Relaxed structures: Ga4Al2N3P3

One point defect at a time was put into Ga4Al2N3P3: P-on-N antisite (site 1 of 3); P vacancy (site 3 of 3); P-on-Ga antisite (site 2 of 4). The perfect cell has 36 atoms. Its lattice was held, and the atoms relaxed.

A neutral P-on-N antisite (site 1 of 3) in Ga4Al2N3P3 (P3m1), 36-atom cell, relaxed in PBE (VASP):
{"group": "P31m", "cell": {"a": 6.1, "c": 17.488}, "sites": [["Al", "1a", 0, 0, 0.1705], ["Al", "2b", "1/3", "2/3", 0.1744], ["Al", "3c", 0, 0.3879, 0.6912], ["Ga", "1a", 0, 0, 0.512], ["Ga", "1a", 0, 0, 0.8446], ["Ga", "2b", "1/3", "2/3", 0.4951], ["Ga", "2b", "1/3", "2/3", 0.8387], ["Ga", "3c", 0, 0.3238, 0.3116], ["Ga", "3c", 0, 0.3387, 0.9829], ["N", "2b", "1/3", "2/3", 0.723], ["N", "3c", 0, 0.3287, 0.1986], ["N", "3c", 0, 0.3412, 0.8698], ["P", "1a", 0, 0, 0.0352], ["P", "1a", 0, 0, 0.375], ["P", "1a", 0, 0, 0.7138], ["P", "2b", "1/3", "2/3", 0.0402], ["P", "2b", "1/3", "2/3", 0.3632], ["P", "3c", 0, 0.3486, 0.5558]]}

A neutral P vacancy (site 3 of 3) in Ga4Al2N3P3 (P3m1), 36-atom cell, relaxed in PBE (VASP):
{"group": "P31m", "cell": {"a": 6.1, "c": 17.488}, "sites": [["Al", "1a", 0, 0, 0.1867], ["Al", "2b", "1/3", "2/3", 0.1695], ["Al", "3c", 0, 0.3339, 0.6972], ["Ga", "1a", 0, 0, 0.504], ["Ga", "1a", 0, 0, 0.8325], ["Ga", "2b", "1/3", "2/3", 0.5044], ["Ga", "2b", "1/3", "2/3", 0.8372], ["Ga", "3c", 0, 0.2781, 0.9798], ["Ga", "3c", 0, 0.3368, 0.312], ["N", "1a", 0, 0, 0.7205], ["N", "2b", "1/3", "2/3", 0.7234], ["N", "3c", 0, 0.3293, 0.8653], ["N", "3c", 0, 0.3304, 0.1961], ["P", "1a", 0, 0, 0.3668], ["P", "2b", "1/3", "2/3", 0.0329], ["P", "2b", "1/3", "2/3", 0.369], ["P", "3c", 0, 0.3333, 0.56]]}

A neutral P-on-Ga antisite (site 2 of 4) in Ga4Al2N3P3 (P3m1), 36-atom cell, spin-polarized, relaxed in PBE (VASP):
{"group": "P31m", "cell": {"a": 6.1, "c": 17.488}, "sites": [["Al", "1a", 0, 0, 0.1869], ["Al", "2b", "1/3", "2/3", 0.1665], ["Al", "3c", 0, 0.3324, 0.7049], ["Ga", "1a", 0, 0, 0.8374], ["Ga", "2b", "1/3", "2/3", 0.5055], ["Ga", "2b", "1/3", "2/3", 0.8391], ["Ga", "3c", 0, 0.3244, 0.9794], ["Ga", "3c", 0, 0.3586, 0.3064], ["N", "1a", 0, 0, 0.7245], ["N", "2b", "1/3", "2/3", 0.7254], ["N", "3c", 0, 0.33, 0.8637], ["N", "3c", 0, 0.3725, 0.1936], ["P", "1a", 0, 0, 0.0433], ["P", "1a", 0, 0, 0.3283], ["P", "1a", 0, 0, 0.5098], ["P", "2b", "1/3", "2/3", 0.0305], ["P", "2b", "1/3", "2/3", 0.3726], ["P", "3c", 0, 0.3176, 0.5657]]}
